Relaxed structures: Sc3AlN4

In Sc3AlN4, every Al atom was replaced by Ga or In. Each began in the structure of Sc3AlN4, and the atoms and the lattice relaxed within its symmetry.

Sc3AlN4 (C2/m), relaxed in SOGGA (VASP):
{"group": "C2/m", "cell": {"a": 10.232, "b": 3.092, "c": 5.371, "beta": 99.55}, "sites": [["Al", "2b", 0, 0.5, 0], ["N", "4i", 0.1178, 0, 0.8834], ["N", "4i", 0.1239, 0.5, 0.3678], ["Sc", "2c", 0, 0, 0.5], ["Sc", "4i", 0.2489, 0.5, 0.7525]]}

Sc3GaN4 (C2/m), relaxed in SOGGA (VASP):
{"group": "C2/m", "cell": {"a": 10.285, "b": 3.12, "c": 5.424, "beta": 99.02}, "sites": [["Ga", "2b", 0, 0.5, 0], ["N", "4i", 0.121, 0, 0.8805], ["N", "4i", 0.1264, 0.5, 0.3779], ["Sc", "2c", 0, 0, 0.5], ["Sc", "4i", 0.2497, 0.5, 0.7517]]}

Sc3InN4 (C2/m), relaxed in r2SCAN (VASP):
{"group": "C2/m", "cell": {"a": 10.64, "b": 3.226, "c": 5.57, "beta": 99.77}, "sites": [["In", "2b", 0, 0.5, 0], ["N", "4i", 0.1266, 0.5, 0.3847], ["N", "4i", 0.1302, 0, 0.8702], ["Sc", "2c", 0, 0, 0.5], ["Sc", "4i", 0.2497, 0.5, 0.7491]]}

Sc3InN4 (C2/m), relaxed in SOGGA (VASP):
{"group": "C2/m", "cell": {"a": 10.544, "b": 3.2, "c": 5.522, "beta": 99.74}, "sites": [["In", "2b", 0, 0.5, 0], ["N", "4i", 0.1267, 0.5, 0.386], ["N", "4i", 0.131, 0, 0.8694], ["Sc", "2c", 0, 0, 0.5], ["Sc", "4i", 0.2498, 0.5, 0.7491]]}
